Relaxed structures: Sc4STe5

In Sc4STe5, one Te atom in 15 (site 1 of 3) was replaced by As or Se. All runs used one cell of 30 atoms, in which the atoms and the lattice relaxed.

Sc4STe5 (P-1), relaxed in r2SCAN:
{"group": "P-1", "cell": {"a": 4.013, "b": 8.19, "c": 9.032, "alpha": 77.63, "beta": 77.17, "gamma": 89.99}, "sites": [["S", "1c", 0, 0.5, 0], ["Sc", "2i", 0.1614, 0.5834, 0.6772], ["Sc", "2i", 0.4989, 0.2575, 0.002], ["Te", "1a", 0, 0, 0], ["Te", "2i", 0.3337, 0.671, 0.3324], ["Te", "2i", 0.3364, 0.1693, 0.3272]]}

Sc4STe5 (P-1), relaxed in PBEsol:
{"group": "P-1", "cell": {"a": 3.9, "b": 7.999, "c": 8.85, "alpha": 102.13, "beta": 102.68, "gamma": 90.06}, "sites": [["S", "1c", 0, 0.5, 0], ["Sc", "2i", 0.1597, 0.5798, 0.3199], ["Sc", "2i", 0.4993, 0.2632, 0.9985], ["Te", "1a", 0, 0, 0], ["Te", "2i", 0.3334, 0.681, 0.665], ["Te", "2i", 0.3336, 0.1619, 0.6678]]}

As substituting for Te (site 1 of 3) in Sc4STe5 (P-1), 1 in 15, relaxed in r2SCAN:
{"group": "P-1", "cell": {"a": 9.104, "b": 10.638, "c": 10.654, "alpha": 111.11, "beta": 114.64, "gamma": 95.36}, "sites": [["As", "1a", 0, 0, 0], ["S", "1h", 0.5, 0.5, 0.5], ["S", "2i", 0.4877, 0.1682, 0.1684], ["Sc", "2i", 0.2358, 0.9292, 0.9295], ["Sc", "2i", 0.2386, 0.2375, 0.2363], ["Sc", "2i", 0.2667, 0.5874, 0.5871], ["Sc", "2i", 0.413, 0.2973, 0.979], ["Sc", "2i", 0.4157, 0.6309, 0.3119], ["Sc", "2i", 0.4178, 0.9656, 0.6458], ["Te", "2i", 0.003, 0.6663, 0.6665], ["Te", "2i", 0.1636, 0.3852, 0.0548], ["Te", "2i", 0.1668, 0.05, 0.7235], ["Te", "2i", 0.1673, 0.7172, 0.3915], ["Te", "2i", 0.3291, 0.1079, 0.4433], ["Te", "2i", 0.33, 0.4426, 0.7756], ["Te", "2i", 0.331, 0.7741, 0.1079]]}

As substituting for Te (site 1 of 3) in Sc4STe5 (P-1), 1 in 15, relaxed in PBEsol:
{"group": "P-1", "cell": {"a": 8.81, "b": 10.418, "c": 10.424, "alpha": 111.88, "beta": 113.88, "gamma": 95.14}, "sites": [["As", "1a", 0, 0, 0], ["S", "1h", 0.5, 0.5, 0.5], ["S", "2i", 0.4984, 0.1651, 0.1651], ["Sc", "2i", 0.2463, 0.239, 0.2385], ["Sc", "2i", 0.248, 0.9258, 0.9262], ["Sc", "2i", 0.2688, 0.5891, 0.5895], ["Sc", "2i", 0.4193, 0.2981, 0.9804], ["Sc", "2i", 0.4193, 0.9668, 0.6482], ["Sc", "2i", 0.4199, 0.6312, 0.3149], ["Te", "2i", 0.0004, 0.6659, 0.6654], ["Te", "2i", 0.1574, 0.0527, 0.7205], ["Te", "2i", 0.1578, 0.3854, 0.0519], ["Te", "2i", 0.1595, 0.718, 0.3887], ["Te", "2i", 0.3178, 0.7706, 0.108], ["Te", "2i", 0.318, 0.4384, 0.7742], ["Te", "2i", 0.3185, 0.1037, 0.441]]}

Se substituting for Te (site 1 of 3) in Sc4STe5 (P-1), 1 in 15, relaxed in r2SCAN:
{"group": "P-1", "cell": {"a": 9.058, "b": 10.643, "c": 10.647, "alpha": 111.42, "beta": 114.29, "gamma": 95.15}, "sites": [["S", "1h", 0.5, 0.5, 0.5], ["S", "2i", 0.4918, 0.1657, 0.1658], ["Sc", "2i", 0.2422, 0.9264, 0.925], ["Sc", "2i", 0.2442, 0.2428, 0.2408], ["Sc", "2i", 0.2642, 0.5872, 0.5863], ["Sc", "2i", 0.4159, 0.2988, 0.9787], ["Sc", "2i", 0.4171, 0.6329, 0.3118], ["Sc", "2i", 0.4185, 0.9665, 0.6456], ["Se", "1a", 0, 0, 0], ["Te", "2i", 0.0018, 0.6673, 0.6674], ["Te", "2i", 0.1656, 0.3853, 0.0575], ["Te", "2i", 0.1669, 0.0513, 0.7252], ["Te", "2i", 0.1679, 0.7186, 0.3929], ["Te", "2i", 0.3261, 0.1082, 0.4418], ["Te", "2i", 0.327, 0.7751, 0.1079], ["Te", "2i", 0.3272, 0.4425, 0.7753]]}

Se substituting for Te (site 1 of 3) in Sc4STe5 (P-1), 1 in 15, relaxed in PBEsol:
{"group": "P-1", "cell": {"a": 8.815, "b": 10.414, "c": 10.423, "alpha": 112.01, "beta": 113.85, "gamma": 95.11}, "sites": [["S", "1h", 0.5, 0.5, 0.5], ["S", "2i", 0.4977, 0.1645, 0.1646], ["Sc", "2i", 0.2483, 0.2423, 0.2407], ["Sc", "2i", 0.2499, 0.9254, 0.9242], ["Sc", "2i", 0.269, 0.5896, 0.5892], ["Sc", "2i", 0.4204, 0.2988, 0.9808], ["Sc", "2i", 0.4215, 0.6329, 0.315], ["Sc", "2i", 0.4221, 0.9672, 0.6484], ["Se", "1a", 0, 0, 0], ["Te", "2i", 0.0004, 0.6662, 0.6661], ["Te", "2i", 0.1593, 0.3858, 0.0532], ["Te", "2i", 0.1593, 0.0522, 0.7203], ["Te", "2i", 0.1605, 0.7187, 0.3886], ["Te", "2i", 0.3156, 0.1034, 0.4395], ["Te", "2i", 0.3158, 0.77, 0.1061], ["Te", "2i", 0.3162, 0.4378, 0.7731]]}
